Cu4In3AlO8 (P2/m)

This crystal was derived from Cu4In3GaO8 (P2/m; itself made from CuInO2 by substitution) by replacing Ga by Al.

The geometry is from PBEsol (VASP, 520 eV cutoff) under symmetry constraints. Single-point runs followed with the hybrid HSE06 (VASP). Values from the machine-learned potential MACE-MPA-0 follow a separate relaxation.

Computing times, on virtual CPUs of a shared server
Method | k-points | One run
PBEsol (VASP) | 4×7×2 | 3.9 min on 2 CPUs
HSE06 (VASP) | 2×4×1 | 8.7 min on 4 CPUs
MACE-MPA-0 | n/a | under 1 s on 1 CPU
One run is the wall time to compute the 16-atom cell from scratch, at fixed geometry with those k-points, plus any analysis of its bands, orbitals and charges, which differs between methods.

The crystal is monoclinic (P2/m). Its primitive cell in extended XYZ format, in Å:
16
Lattice="5.562 0 -0.0201 0 3.1819 0 -0.0407 0 11.4961" pbc="T T T"
O 2.005 0 0.962
O 0.917 1.591 6.861
O 1.828 0 4.618
O 1.084 1.591 10.524
O 4.437 1.591 0.952
O 3.694 0 6.858
O 4.604 1.591 4.615
O 3.517 0 10.514
Cu 1.058 1.591 8.687
Cu 1.963 0 2.79
Cu 3.558 0 8.686
Cu 4.464 1.591 2.789
Al 2.781 1.591 -0.01
In 0 0 0
In -0.02 0 5.748
In 2.761 1.591 5.738

Al has 6 O at 1.92 to 2.02 Å; In has 6 O at 2.16 to 2.22 Å.

Property | Method and value
Band gap (eV) | PBEsol gives 0.54, HSE06 gives 1.92
Formation energy (eV/atom) | PBEsol gives −1.382, MACE-MPA-0 gives −1.460
Volume per atom (Å³) | PBEsol gives 12.72, MACE-MPA-0 gives 13.28
Bulk modulus (GPa) | MACE-MPA-0 gives 126
Harmonic-mean electron mass (m_e) | PBEsol gives 0.503
Highest TO phonon at Γ (cm⁻¹) | PBEsol gives 733, MACE-MPA-0 gives 675

In PBEsol the gap is indirect; the valence edge is mainly Cu d; the conduction edge is mainly Cu d, In s and O s.

At 0 K, PBEsol finds no imaginary vibration at the zone centre.